Crystal record: HfPb2GeO8 (Cmm2)

HfPb2GeO8 was built from HfSn2GeO8 (Cmm2; itself made from SnO2 by substitution) by replacing Sn by Pb.

r2SCAN: meta-GGA DFT (our DFT code), gave the structure
HSE06: hybrid DFT (VASP), at the r2SCAN geometry

Computing times, on virtual CPUs of a shared AMD EPYC server
Method | k-points | One run
r2SCAN (our DFT code) | 6×6×4 | 86 s on 1 CPU
revTPSS (VASP) | 6×6×4 | not given
LMBJ (VASP) | 6×6×4 | not given
HSEsol (VASP) | 3×3×3 | not given
HSE06 (VASP) | 4×4×3 | not given
One run is the wall time to compute the 12-atom cell from scratch, at fixed geometry with those k-points, plus any analysis of its bands, orbitals and charges, which differs between methods. Semilocal runs correct the energies, forces and stresses of HSE06 (VASP) for a coarse k-mesh, and a single run's time leaves them out.

Spin-orbit coupling is left out of the properties listed below, though the crystal holds Pb. For the thermal conductivity, force constants were fitted to randomly displaced supercells, with k-meshes of their own, for the phonons' Boltzmann equation with three-phonon, four-phonon and isotope scattering. The crystal is perfect, ordered and at its 0 K volume, and conduction and scattering by electrons are left out. With r2SCAN or PBEsol, half of about 90 measured crystals came within a fifth and nine in ten within a factor of 2, not counting the softest and most anharmonic, for which no value is given. A random alloy can conduct several times less than an ordered one, and tens of times less if its masses differ widely. A learned potential lacks long-range dipole forces, and is typically 10 to 25% from DFT. The HSE06 k-mesh is coarse, which can put its gap about 0.05 eV off.

The crystal is orthorhombic (Cmm2). Its primitive cell in extended XYZ format, in Å:
12
Lattice="3.3882 -3.3845 0 3.3882 3.3845 0 0 0 6.4787" pbc="T T T"
O 1.296 0 1.427
O 5.481 0 1.427
O 3.388 -1.469 0.085
O 3.388 1.469 0.085
O 1.242 0 5.028
O 5.534 0 5.028
O 3.388 -1.27 3.187
O 3.388 1.27 3.187
Ge 0 0 0.024
Pb 3.388 0 4.936
Pb 0 0 3.211
Hf 3.388 0 1.53

At 0 K, r2SCAN finds no imaginary vibration at the zone centre.

Method | Band gap (eV) | Formation energy (eV/atom) | Volume per atom (Å³) | Mean lattice thermal conductivity at 300 K (W/(m K))
r2SCAN | 0.77 | −1.823 | 12.38 | 12.3
HSE06 | 1.77 | n/a | n/a | n/a

In r2SCAN the gap is direct; the valence edge is mainly O p; the conduction edge is mainly Pb s, O p and O s. PBEsol in our DFT code disagrees on the band gap, giving 0.25 eV. Local-orbital PBEsol in the program CP2K disagrees on the band gap, giving 0.26 eV.